Trigonal Ti2CO from first principles

The starting structure is a calculated one from the Alexandria database (agm005103356).

We optimised the atoms and lattice with plane-wave r2SCAN in our DFT code, keeping the symmetry. For comparison we relaxed it with PBEsol (our DFT code).

Computing times, on virtual CPUs of a shared AMD EPYC server
Method | k-points | One run
r2SCAN (our DFT code) | 13×13×13 | 28 s on 1 CPU
PBEsol (our DFT code) | 13×13×13 | 21 s on 1 CPU
OFR2 (VASP) | 13×13×13 | not given
revTPSS (VASP) | 13×13×13 | not given
HSEsol (our DFT code) | 7×7×7 | 40 s on 1 CPU
HSE06 (VASP) | 12×12×12 | not given
RPA@r2SCAN (VASP) | n/a | not given
PBEsol+DMFT (w2dynamics) | 18×18×18 | not given
One run is the wall time to compute the 4-atom cell from scratch, at fixed geometry with those k-points, plus any analysis of its bands, orbitals and charges, which differs between methods. HSE06 (VASP) takes its exact exchange from every second k-point along each axis. The RPA's time for a cell covers about twenty starts of its program, on the primitive cell and several k-meshes, which count as one run. DMFT's k-points and times are for primitive cells, which can have fewer atoms, and one run covers its bands and all the iterations of its loop.

The formation energy's elemental references include diamond-cubic C. The plasma energy is the unscreened one, from the bands' slopes on the Fermi surface, which was sampled on a fine grid of its own, and not on the k-mesh. It is not the plasmon's energy, which is shifted by transitions between bands. Among metals that have been measured, Drude fits to optical data mostly come within 10% of such values for simple and noble metals. They are up to about 40% lower for transition metals and their compounds, and lower still for strongly correlated ones. The mean over directions is a root mean square. The resistivity is only the part that phonons cause in a perfect, ordered crystal, by the Boltzmann equation with harmonic phonons and no thermal expansion. In tests, half of 74 compounds measured 1.1 to 2 times r2SCAN's value, or 1.2 to 2.1 times PBEsol's, in part from their defects. A quarter measured more, carbides often several times as much, and a few about a third less than was computed. Oxides are less sure: in IrO₂, both functionals give only about a quarter of a clean crystal's value. The mean over directions is the inverse of the mean conductivity, and is near a polycrystal's value.

Property | Method and value
Formation energy (eV/atom) | r2SCAN gives −1.939, PBEsol gives −1.838
Volume per atom (Å³) | r2SCAN gives 10.04, PBEsol gives 9.83
Resistivity from phonons at 300 K (mean over directions), in μΩ cm | PBEsol gives 30.1
Drude plasma energy (mean over directions), in eV | r2SCAN gives 1.94, PBEsol gives 2.26

It has no band gap in r2SCAN, and the states at the Fermi level are mainly Ti d. It has none in HSE06 either. Dynamical mean-field theory (PBEsol+DMFT in w2dynamics; U = 4.6 eV and J = 0.57 eV on Ti d; a static U of 8 eV on O p) describes the paramagnet at 600 K. Such results depend on U and J, and some true Mott insulators stay metals. The paramagnet is a Fermi liquid. It has a mass enhancement of 1.2 and no large unscreened d moment.

A sample of this composition has been made, with a cell that fits Fm-3m (Miller et al., 2016).

At 0 K, r2SCAN finds no imaginary vibration in a supercell of 500 atoms. The RPA's numerical error is about 5 meV per atom in a crystal with a clear gap and 15 in one without, or at times three times that, so it doesn't resolve smaller differences. In RPA@r2SCAN (VASP), at the r2SCAN geometry, this crystal's formation energy from the elements is −1.816 eV/atom.

data_Ti2CO
_symmetry_space_group_name_H-M 'R3m'
_symmetry_Int_Tables_number 160
_cell_length_a 2.975
_cell_length_b 2.975
_cell_length_c 15.717
_cell_angle_alpha 90
_cell_angle_beta 90
_cell_angle_gamma 120
loop_
_atom_site_label
_atom_site_fract_x
_atom_site_fract_y
_atom_site_fract_z
C1 0 0 0.5893
O1 0 0 0.7616
Ti1 0 0 0.0001
Ti2 0 0 0.1837